Monoclinic GaAsS2Se2 from first principles

This crystal was derived from GaVS2Se2 (Pm; itself made from SnSe2 by substitution) by replacing V by As.

How was it computed?
PBE+D3(BJ): plane-wave DFT (GPAW), gave the structure

Computing times, on virtual CPUs of a shared server
Method | k-points | One run
PBE+D3(BJ) (GPAW) | 7×11×6 | 1.7 min on 4 CPUs
r2SCAN+rVV10 (VASP) | 7×11×6 | not given
One run is the wall time to compute the 6-atom cell from scratch, at fixed geometry with those k-points, plus any analysis of its bands, orbitals and charges, which differs between methods.

The density of states is a broadened average over interpolated bands, and can be 20% or more from the value at the Fermi level itself. The formation energy's elemental references include the S8 molecule.

Where are the atoms?
data_GaAsS2Se2
_symmetry_space_group_name_H-M 'Pm'
_symmetry_Int_Tables_number 6
_cell_length_a 5.902
_cell_length_b 3.465
_cell_length_c 6.064
_cell_angle_alpha 90
_cell_angle_beta 90.08
_cell_angle_gamma 90
loop_
_atom_site_label
_atom_site_fract_x
_atom_site_fract_y
_atom_site_fract_z
S1 0.7541 0 0.6599
S2 0.7511 0.5 0.1762
As1 0.0012 0.5 0.4973
Ga1 0.9695 0 0.0003
Se1 0.2603 0.5 0.8417
Se2 0.2638 0 0.3246

What does the calculation predict?
Property | PBE+D3(BJ)
Formation energy (eV/atom) | −0.193
Volume per atom (Å³) | 20.67
Density of states at E_F (states/eV per atom) | 0.49

It has no band gap in PBE+D3(BJ), and the states at the Fermi level are mainly Se p and S p.